Crystal record: MgCdHg3ZnTe6 (P1)

MgCdHg3ZnTe6 was derived from Cd2Hg3ZnTe6 (Cm; itself made from CdTe by substitution) by replacing 50% of the Cd by Mg in an ordered pattern.

The geometry is from LDA (VASP, 450 eV cutoff). Single-point runs followed with the hybrid HSEsol (VASP) and r2SCAN (VASP). Values from the machine-learned potential SevenNet-l3i5 follow a separate relaxation.

Computing times, on virtual CPUs of a shared server
Method | k-points | One run
LDA (VASP) | 4×4×4 | 4.5 min on 2 CPUs
r2SCAN (VASP) | 4×4×4 | 7.8 min on 8 CPUs
HSEsol (VASP) | 2×2×2 | 4.5 min on 6 CPUs
SevenNet-l3i5 | n/a | under 1 s on 1 CPU
One run is the wall time to compute the 12-atom cell from scratch, at fixed geometry with those k-points, plus any analysis of its bands, orbitals and charges, which differs between methods.

Spin-orbit coupling is left out of the properties listed below, though the crystal holds Hg and Te.

The crystal is triclinic (P1). Its primitive cell in POSCAR format:
MgCdHg3ZnTe6
1.0
3.8813 -6.7265 0.0041
3.8792 6.7253 -0.0005
0.0034 -0.0026 7.3852
Zn Mg Cd Te Hg
1 1 1 6 3
Direct
0.0005 0.9999 0.9997
0.6718 0.9997 0.5013
0.9986 0.672 0.5004
0.6661 0.3304 0.3789
0.6857 0.0005 0.876
0.9957 0.9985 0.3527
0.0011 0.6845 0.8779
0.3346 0.6695 0.3789
0.3176 0.317 0.8811
0.6683 0.3335 0
0.3345 0.668 0.9999
0.3254 0.3265 0.5032

Mg has 4 Te at 2.74 to 2.77 Å; Zn has 4 Te at 2.61 Å; Cd has 4 Te at 2.77 to 2.79 Å.

At 0 K, SevenNet-l3i5 finds no imaginary vibration at the zone centre.

Property | Method and value
Band gap (eV) | LDA gives 0.18, HSEsol gives 0.99, r2SCAN gives 0.72
Formation energy (eV/atom) | LDA gives −0.321, SevenNet-l3i5 gives −0.380
Volume per atom (Å³) | LDA gives 32.12, SevenNet-l3i5 gives 35.26
Bulk modulus (GPa) | SevenNet-l3i5 gives 36

The LDA gap is so narrow that the bands may be crossed or inverted.